Tetragonal ScFe4Ni5Al2 from first principles

The starting structure is that of NbNi9Al2 (P4/mmm), with the Ni on one of its sites replaced by Fe, and Nb replaced by Sc.

VASP relaxed the atoms and the lattice in PBE, with PBE PAW potentials (Al, Sc_sv, Fe_pv, Ni_pv), a 520 eV cutoff, Gaussian smearing of 0.1 eV and 8×8×2 k-points along the computed cell's own vectors. The spins are collinear and spin–orbit coupling is left out, so no moment has an orbital part. An atom's moment is the part within a sphere round it, so the atoms' moments needn't add up to the cell's. In a test, such moments on V to Ni lay typically 0.2 to 0.4 μB from measured ordered moments. In a test, a search of spin orders like the one below ended with antiparallel spins for three in four known antiferromagnets, and with parallel ones for seven in eight ferromagnets.

Computing times, on virtual CPUs of a shared server
Method | k-points | Work | Runs | Total CPU time
PBE (VASP) | 8×8×2 | 1 cell of 12 atoms, relaxed | 6 | 6.6 h
A total includes any relaxation, mostly from another method's geometry, and further runs for band edges, spin states, other properties or references, whose cells and meshes can differ.

The PBE formation energy is against the pure elements, each relaxed by the same method, and has no fitted corrections. In a test on known compounds, such values lay typically 0.05 eV per atom from measured enthalpies, and over 0.18 in one case of ten. It doesn't show whether the crystal is stable against other compounds.

The crystal is tetragonal, P4/mmm (No. 123), with a = 3.586 Å, c = 11.404 Å. These and the sites are of the conventional cell, and the computed one has 12 atoms.

Element | Site | Position | Spin moment in PBE (μB)
Al | 2g | 0, 0, 0.3492 | −0.03
Sc | 1a | 0, 0, 0 | −0.24
Fe | 4i | 0, 1/2, 0.1819 | 2.43
Ni | 1c | 1/2, 1/2, 0 | 0.36
Ni | 2h | 1/2, 1/2, 0.3423 | 0.29
Ni | 2e | 0, 1/2, 1/2 | 0.15

Property | Method and value
Net spin moment of the 12-atom cell | PBE gives 10.33 μB
Formation energy | PBE gives −0.268 eV/atom
Volume | PBE gives 12.22 Å³ per atom

In PBE the state given has parallel spins, and no gap or one of under 0.1 eV. Its spins started with sizes of 3 μB on Fe and 1.5 μB on Ni. The crystal was first relaxed from a start with parallel spins, and two other patterns of signs were then tried at that geometry. The first state is the one given. The nearest other had antiparallel spins that cancel, and lay within 1 meV per atom of Fe or Ni of it, above or below. So small a difference leaves the true order open. The relaxation kept the symmetry of the atoms and their starting spins. Any distortions of under 0.02 Å were then averaged out.